Relaxed structures: WMoAl2

One point defect at a time was put into WMoAl2: Mo vacancy; W-on-Mo antisite; W vacancy. The perfect cell has 32 atoms. Its lattice was held, and the atoms relaxed.

WMoAl2 (P4mm), relaxed in PBEsol:
{"group": "P4mm", "cell": {"a": 3.22, "c": 5.837}, "sites": [["Al", "1a", 0, 0, 0.5105], ["Al", "1b", 0.5, 0.5, 0.2582], ["Mo", "1b", 0.5, 0.5, 0.7658], ["W", "1a", 0, 0, 0.9996]]}

WMoAl2 (P4mm), relaxed in r2SCAN+SOC:
{"group": "P4mm", "cell": {"a": 3.231, "c": 5.855}, "sites": [["Al", "1a", 0, 0, 0.5096], ["Al", "1b", 0.5, 0.5, 0.2589], ["Mo", "1b", 0.5, 0.5, 0.766], ["W", "1a", 0, 0, 0.9997]]}

A neutral Mo vacancy in WMoAl2 (P4mm), 32-atom cell, relaxed in r2SCAN:
{"group": "I4mm", "cell": {"a": 9.137, "c": 11.716}, "sites": [["Al", "2a", 0, 0, 0.1262], ["Al", "2a", 0, 0, 0.6174], ["Al", "4b", 0, 0.5, 0.1324], ["Al", "8c", 0.2494, 0.2494, 0.1299], ["Al", "8d", 0, 0.2385, 0.7567], ["Al", "8d", 0, 0.2471, 0.2557], ["Mo", "2a", 0, 0, 0.3836], ["Mo", "4b", 0, 0.5, 0.3841], ["Mo", "8c", 0.2491, 0.2491, 0.883], ["W", "8d", 0, 0.2487, 0.9973], ["W", "8d", 0, 0.2521, 0.5006]]}

A neutral Mo vacancy in WMoAl2 (P4mm), 32-atom cell, relaxed in PBEsol:
{"group": "I4mm", "cell": {"a": 9.107, "c": 11.674}, "sites": [["Al", "2a", 0, 0, 0.1257], ["Al", "2a", 0, 0, 0.6173], ["Al", "4b", 0, 0.5, 0.1321], ["Al", "8c", 0.2492, 0.2492, 0.1296], ["Al", "8d", 0, 0.2379, 0.7575], ["Al", "8d", 0, 0.2472, 0.256], ["Mo", "2a", 0, 0, 0.3836], ["Mo", "4b", 0, 0.5, 0.3837], ["Mo", "8c", 0.2494, 0.2494, 0.8831], ["W", "8d", 0, 0.2488, 0.9972], ["W", "8d", 0, 0.252, 0.5005]]}

A neutral Mo vacancy in WMoAl2 (P4mm), 32-atom cell, relaxed in r2SCAN+SOC:
{"group": "I4mm", "cell": {"a": 9.138, "c": 11.711}, "sites": [["Al", "2a", 0, 0, 0.1265], ["Al", "2a", 0, 0, 0.6175], ["Al", "4b", 0, 0.5, 0.1325], ["Al", "8c", 0.2495, 0.2495, 0.13], ["Al", "8d", 0, 0.2384, 0.7567], ["Al", "8d", 0, 0.2472, 0.2556], ["Mo", "2a", 0, 0, 0.3834], ["Mo", "4b", 0, 0.5, 0.384], ["Mo", "8c", 0.249, 0.249, 0.8829], ["W", "8d", 0, 0.2485, 0.9974], ["W", "8d", 0, 0.2521, 0.5006]]}

A neutral W-on-Mo antisite in WMoAl2 (P4mm), 32-atom cell, relaxed in r2SCAN:
{"group": "I4mm", "cell": {"a": 9.137, "c": 11.716}, "sites": [["Al", "2a", 0, 0, 0.1293], ["Al", "2a", 0, 0, 0.6299], ["Al", "4b", 0, 0.5, 0.1293], ["Al", "8c", 0.25, 0.25, 0.1293], ["Al", "8d", 0, 0.25, 0.2547], ["Al", "8d", 0, 0.2507, 0.7547], ["Mo", "2a", 0, 0, 0.3831], ["Mo", "4b", 0, 0.5, 0.3828], ["Mo", "8c", 0.25, 0.25, 0.3831], ["W", "2a", 0, 0, 0.8836], ["W", "8d", 0, 0.2498, 0.4997], ["W", "8d", 0, 0.2502, 0]]}

A neutral W-on-Mo antisite in WMoAl2 (P4mm), 32-atom cell, relaxed in PBEsol:
{"group": "I4mm", "cell": {"a": 9.107, "c": 11.674}, "sites": [["Al", "2a", 0, 0, 0.1291], ["Al", "2a", 0, 0, 0.6296], ["Al", "4b", 0, 0.5, 0.129], ["Al", "8c", 0.25, 0.25, 0.129], ["Al", "8d", 0, 0.25, 0.2552], ["Al", "8d", 0, 0.2508, 0.7551], ["Mo", "2a", 0, 0, 0.383], ["Mo", "4b", 0, 0.5, 0.3827], ["Mo", "8c", 0.25, 0.25, 0.3829], ["W", "2a", 0, 0, 0.8834], ["W", "8d", 0, 0.2498, 0.4997], ["W", "8d", 0, 0.2502, 0]]}

A neutral W-on-Mo antisite in WMoAl2 (P4mm), 32-atom cell, relaxed in r2SCAN+SOC:
{"group": "I4mm", "cell": {"a": 9.138, "c": 11.711}, "sites": [["Al", "2a", 0, 0, 0.1294], ["Al", "2a", 0, 0, 0.63], ["Al", "4b", 0, 0.5, 0.1294], ["Al", "8c", 0.25, 0.25, 0.1294], ["Al", "8d", 0, 0.25, 0.2547], ["Al", "8d", 0, 0.2508, 0.7547], ["Mo", "2a", 0, 0, 0.383], ["Mo", "4b", 0, 0.5, 0.3827], ["Mo", "8c", 0.25, 0.25, 0.383], ["W", "2a", 0, 0, 0.8835], ["W", "8d", 0, 0.2498, 0.4998], ["W", "8d", 0, 0.2502, 0.0001]]}

A neutral W vacancy in WMoAl2 (P4mm), 32-atom cell, relaxed in r2SCAN:
{"group": "I4mm", "cell": {"a": 9.137, "c": 11.716}, "sites": [["Al", "2a", 0, 0, 0.2665], ["Al", "2a", 0, 0, 0.7588], ["Al", "4b", 0, 0.5, 0.2521], ["Al", "8c", 0.2495, 0.2495, 0.7541], ["Al", "8d", 0, 0.2385, 0.1269], ["Al", "8d", 0, 0.2476, 0.6287], ["Mo", "8d", 0, 0.2501, 0.8863], ["Mo", "8d", 0, 0.2513, 0.382], ["W", "2a", 0, 0, 0.4996], ["W", "4b", 0, 0.5, 0.4986], ["W", "8c", 0.2498, 0.2498, 0.9996]]}

A neutral W vacancy in WMoAl2 (P4mm), 32-atom cell, relaxed in PBEsol:
{"group": "I4mm", "cell": {"a": 9.107, "c": 11.674}, "sites": [["Al", "2a", 0, 0, 0.2666], ["Al", "2a", 0, 0, 0.7601], ["Al", "4b", 0, 0.5, 0.2525], ["Al", "8c", 0.2493, 0.2493, 0.7545], ["Al", "8d", 0, 0.2376, 0.1261], ["Al", "8d", 0, 0.2475, 0.6286], ["Mo", "8d", 0, 0.2503, 0.8863], ["Mo", "8d", 0, 0.2512, 0.382], ["W", "2a", 0, 0, 0.4995], ["W", "4b", 0, 0.5, 0.499], ["W", "8c", 0.2499, 0.2499, 0.4994]]}

A neutral W vacancy in WMoAl2 (P4mm), 32-atom cell, relaxed in r2SCAN+SOC:
{"group": "I4mm", "cell": {"a": 9.138, "c": 11.711}, "sites": [["Al", "2a", 0, 0, 0.2664], ["Al", "2a", 0, 0, 0.7588], ["Al", "4b", 0, 0.5, 0.2521], ["Al", "8c", 0.2496, 0.2496, 0.7541], ["Al", "8d", 0, 0.2384, 0.1269], ["Al", "8d", 0, 0.2476, 0.6288], ["Mo", "8d", 0, 0.2501, 0.8861], ["Mo", "8d", 0, 0.2513, 0.3819], ["W", "2a", 0, 0, 0.4997], ["W", "4b", 0, 0.5, 0.4988], ["W", "8c", 0.2498, 0.2498, 0.9997]]}
